Computed properties of Sc6NiRu2Ir3 (C2/m)

Sc6NiRu2Ir3 was derived from Sc2RuIr (P4/mmm) by replacing 33.3% of the Ru by Ni in an ordered pattern.

We optimised the atoms and lattice with plane-wave r2SCAN, keeping the symmetry. For comparison we relaxed it with the hybrid HSE06 and PBEsol.

Computing times, on virtual CPUs of a shared AMD EPYC server
Method | k-points | One run
r2SCAN | 9×9×7 | 3 min on 2 CPUs
PBEsol | 9×9×7 | 1.8 min on 2 CPUs
r2SCAN+rVV10 | 9×9×7 | 1.7 min on 2 CPUs
HSE06 | 9×9×7 | 1.7 min on 16 CPUs
HISS | 9×9×7 | 2.2 min on 16 CPUs
PBEsol+DMFT (w2dynamics) | 6×6×6 | not given
One run is the wall time to compute the 12-atom cell from scratch, at fixed geometry with those k-points, plus any analysis of its bands, orbitals and charges, which differs between methods. DMFT's k-points and times are for primitive cells, which can have fewer atoms, and one run covers its bands and all the iterations of its loop.

The properties listed below are for a state with no moment on Ni. HSE06 tends to make a metal's bands too wide and its moments too large, so a GGA is often nearer to measurement. The density of states is a broadened average over interpolated bands, and can be 20% or more from the value at the Fermi level itself.

Property | Method and value
Formation energy (eV/atom) | r2SCAN gives −0.900, HSE06 gives −1.002, PBEsol gives −0.801
Volume per atom (Å³) | r2SCAN gives 16.30, HSE06 gives 16.24, PBEsol gives 15.93
Bulk modulus (GPa) | PBEsol gives 165
Density of states within 0.4 eV of E_F (states/eV per atom) | r2SCAN gives 0.33, HSE06 gives 0.26, PBEsol gives 0.35
Shear modulus (GPa) | PBEsol gives 78
Debye temperature from elasticity (K) | PBEsol gives 375

It has no band gap in r2SCAN. It has none in HSE06 or HISS either. Dynamical mean-field theory (PBEsol+DMFT in w2dynamics; U = 8.5 eV and J = 0.93 eV on Ni d; U = 4.7 eV and J = 0.62 eV on Ru d) describes the paramagnet at 600 K. Such results depend on U and J. The paramagnet is a Fermi liquid. It has a mass enhancement of 1.1 and no large unscreened d moment.

At 0 K, r2SCAN finds no imaginary vibration at the zone centre. Its r2SCAN energy of mixing from Sc2RuIr and Sc2NiIr in the P4/mmm structure is −23 meV/atom.

The crystal is monoclinic (C2/m). Its primitive cell in POSCAR format:
Sc6NiRu2Ir3
1.0
4.5266 -0.0117 3.1866
-0.0117 4.5266 3.1866
-4.5106 -4.5106 3.1806
Sc Ni Ru Ir
6 1 2 3
Direct
0 0.5 0
0.3346 0.8324 0.3347
0.6654 0.1676 0.6653
0.5 0 0
0.8324 0.3346 0.3347
0.1676 0.6654 0.6653
0 0 0
0.3315 0.3315 0.3309
0.6685 0.6685 0.6691
0.1666 0.1666 0.668
0.5 0.5 0
0.8334 0.8334 0.332